Relaxed structures: HfZrN2O

Biaxial strain was applied to HfZrN2O in the (010) plane. Positive strain is tensile. Indices refer to the conventional cell of the ordered crystal (Cm). The atoms and the rest of the lattice relaxed, so that the only stress is the imposed one.

HfZrN2O (Cm), +1.5% biaxial strain in the (010) plane, relaxed in r2SCAN (VASP):
{"group": "Cm", "cell": {"a": 13.893, "b": 3.233, "c": 8.304, "beta": 100.67}, "sites": [["Hf", "2a", 0.0304, 0, 0.8104], ["Hf", "2a", 0.197, 0.5, 0.1332], ["Hf", "2a", 0.4702, 0.5, 0.1896], ["N", "2a", 0.0367, 0.5, 0.6594], ["N", "2a", 0.1249, 0, 0.2824], ["N", "2a", 0.1711, 0, 0.9664], ["N", "2a", 0.3279, 0.5, 0.0387], ["N", "2a", 0.3757, 0.5, 0.7149], ["N", "2a", 0.4643, 0, 0.3412], ["O", "2a", 0.211, 0, 0.6166], ["O", "2a", 0.2887, 0.5, 0.3802], ["O", "2a", 0.498, 0, 0.9989], ["Zr", "2a", 0.129, 0.5, 0.4743], ["Zr", "2a", 0.3039, 0, 0.869], ["Zr", "2a", 0.3712, 0, 0.5249]]}

HfZrN2O (Cm), +1.5% biaxial strain in the (010) plane, relaxed in PBEsol (VASP):
{"group": "Cm", "cell": {"a": 13.788, "b": 3.22, "c": 8.265, "beta": 100.57}, "sites": [["Hf", "2a", 0.0304, 0, 0.8104], ["Hf", "2a", 0.1966, 0.5, 0.1333], ["Hf", "2a", 0.4701, 0.5, 0.1896], ["N", "2a", 0.0359, 0.5, 0.6581], ["N", "2a", 0.1257, 0, 0.2825], ["N", "2a", 0.1711, 0, 0.9659], ["N", "2a", 0.328, 0.5, 0.0385], ["N", "2a", 0.3748, 0.5, 0.7153], ["N", "2a", 0.465, 0, 0.3423], ["O", "2a", 0.211, 0, 0.6168], ["O", "2a", 0.2888, 0.5, 0.3804], ["O", "2a", 0.4983, 0, 0.999], ["Zr", "2a", 0.129, 0.5, 0.4738], ["Zr", "2a", 0.3041, 0, 0.8686], ["Zr", "2a", 0.3712, 0, 0.5256]]}

HfZrN2O (Cm), +3% biaxial strain in the (010) plane, relaxed in r2SCAN (VASP):
{"group": "Cm", "cell": {"a": 14.098, "b": 3.207, "c": 8.426, "beta": 100.67}, "sites": [["Hf", "2a", 0.0297, 0, 0.811], ["Hf", "2a", 0.1981, 0.5, 0.1335], ["Hf", "2a", 0.4709, 0.5, 0.1891], ["N", "2a", 0.0365, 0.5, 0.6594], ["N", "2a", 0.1248, 0, 0.2815], ["N", "2a", 0.1709, 0, 0.9663], ["N", "2a", 0.3281, 0.5, 0.0392], ["N", "2a", 0.3758, 0.5, 0.7155], ["N", "2a", 0.4647, 0, 0.3413], ["O", "2a", 0.2103, 0, 0.6148], ["O", "2a", 0.2894, 0.5, 0.3815], ["O", "2a", 0.4975, 0, 0.9985], ["Zr", "2a", 0.1287, 0.5, 0.474], ["Zr", "2a", 0.303, 0, 0.8691], ["Zr", "2a", 0.3715, 0, 0.5252]]}

HfZrN2O (Cm), +3% biaxial strain in the (010) plane, relaxed in PBEsol (VASP):
{"group": "Cm", "cell": {"a": 13.991, "b": 3.193, "c": 8.388, "beta": 100.57}, "sites": [["Hf", "2a", 0.0297, 0, 0.811], ["Hf", "2a", 0.1979, 0.5, 0.1338], ["Hf", "2a", 0.4708, 0.5, 0.1891], ["N", "2a", 0.0357, 0.5, 0.658], ["N", "2a", 0.1255, 0, 0.2815], ["N", "2a", 0.1709, 0, 0.9656], ["N", "2a", 0.3282, 0.5, 0.0391], ["N", "2a", 0.3751, 0.5, 0.716], ["N", "2a", 0.4653, 0, 0.3425], ["O", "2a", 0.2104, 0, 0.615], ["O", "2a", 0.2894, 0.5, 0.3817], ["O", "2a", 0.4978, 0, 0.9986], ["Zr", "2a", 0.1287, 0.5, 0.4733], ["Zr", "2a", 0.3032, 0, 0.8686], ["Zr", "2a", 0.3715, 0, 0.5261]]}

HfZrN2O (Cm), +4.5% biaxial strain in the (010) plane, relaxed in r2SCAN (VASP):
{"group": "Cm", "cell": {"a": 14.303, "b": 3.185, "c": 8.549, "beta": 100.67}, "sites": [["Hf", "2a", 0.0286, 0, 0.8112], ["Hf", "2a", 0.199, 0.5, 0.1332], ["Hf", "2a", 0.4721, 0.5, 0.1891], ["N", "2a", 0.0357, 0.5, 0.6596], ["N", "2a", 0.1249, 0, 0.2802], ["N", "2a", 0.1708, 0, 0.9662], ["N", "2a", 0.3283, 0.5, 0.0397], ["N", "2a", 0.3757, 0.5, 0.7164], ["N", "2a", 0.4655, 0, 0.3413], ["O", "2a", 0.2086, 0, 0.6121], ["O", "2a", 0.291, 0.5, 0.3835], ["O", "2a", 0.4971, 0, 0.9981], ["Zr", "2a", 0.1284, 0.5, 0.4738], ["Zr", "2a", 0.3026, 0, 0.8701], ["Zr", "2a", 0.3717, 0, 0.5254]]}

HfZrN2O (Cm), +4.5% biaxial strain in the (010) plane, relaxed in PBEsol (VASP):
{"group": "Cm", "cell": {"a": 14.195, "b": 3.169, "c": 8.51, "beta": 100.57}, "sites": [["Hf", "2a", 0.0288, 0, 0.8113], ["Hf", "2a", 0.1988, 0.5, 0.1336], ["Hf", "2a", 0.4719, 0.5, 0.1889], ["N", "2a", 0.035, 0.5, 0.6581], ["N", "2a", 0.1255, 0, 0.2802], ["N", "2a", 0.1708, 0, 0.9654], ["N", "2a", 0.3284, 0.5, 0.0398], ["N", "2a", 0.375, 0.5, 0.7169], ["N", "2a", 0.466, 0, 0.3425], ["O", "2a", 0.2091, 0, 0.6125], ["O", "2a", 0.2906, 0.5, 0.3835], ["O", "2a", 0.4973, 0, 0.9982], ["Zr", "2a", 0.1284, 0.5, 0.4731], ["Zr", "2a", 0.3027, 0, 0.8695], ["Zr", "2a", 0.3717, 0, 0.5264]]}

HfZrN2O (Cm), +4.5% biaxial strain in the (010) plane, other dimensions held, relaxed in r2SCAN (VASP):
{"group": "Cm", "cell": {"a": 14.303, "b": 3.264, "c": 8.549, "beta": 100.67}, "sites": [["Hf", "2a", 0.0286, 0, 0.8092], ["Hf", "2a", 0.1989, 0.5, 0.1321], ["Hf", "2a", 0.4721, 0.5, 0.1914], ["N", "2a", 0.0373, 0.5, 0.6613], ["N", "2a", 0.1234, 0, 0.2826], ["N", "2a", 0.1716, 0, 0.9688], ["N", "2a", 0.3277, 0.5, 0.0374], ["N", "2a", 0.377, 0.5, 0.7134], ["N", "2a", 0.4642, 0, 0.3402], ["O", "2a", 0.2103, 0, 0.6125], ["O", "2a", 0.2892, 0.5, 0.3819], ["O", "2a", 0.4964, 0, 0.9977], ["Zr", "2a", 0.1293, 0.5, 0.4742], ["Zr", "2a", 0.3033, 0, 0.872], ["Zr", "2a", 0.3708, 0, 0.5253]]}

HfZrN2O (Cm), +4.5% biaxial strain in the (010) plane, other dimensions held, relaxed in PBEsol (VASP):
{"group": "Cm", "cell": {"a": 14.195, "b": 3.252, "c": 8.51, "beta": 100.57}, "sites": [["Hf", "2a", 0.0287, 0, 0.8094], ["Hf", "2a", 0.1985, 0.5, 0.1323], ["Hf", "2a", 0.472, 0.5, 0.1912], ["N", "2a", 0.0362, 0.5, 0.6598], ["N", "2a", 0.1243, 0, 0.2822], ["N", "2a", 0.1715, 0, 0.9678], ["N", "2a", 0.3279, 0.5, 0.0376], ["N", "2a", 0.376, 0.5, 0.7143], ["N", "2a", 0.465, 0, 0.3413], ["O", "2a", 0.2103, 0, 0.6125], ["O", "2a", 0.2893, 0.5, 0.3824], ["O", "2a", 0.4967, 0, 0.9978], ["Zr", "2a", 0.1292, 0.5, 0.4734], ["Zr", "2a", 0.3035, 0, 0.8715], ["Zr", "2a", 0.3709, 0, 0.5263]]}
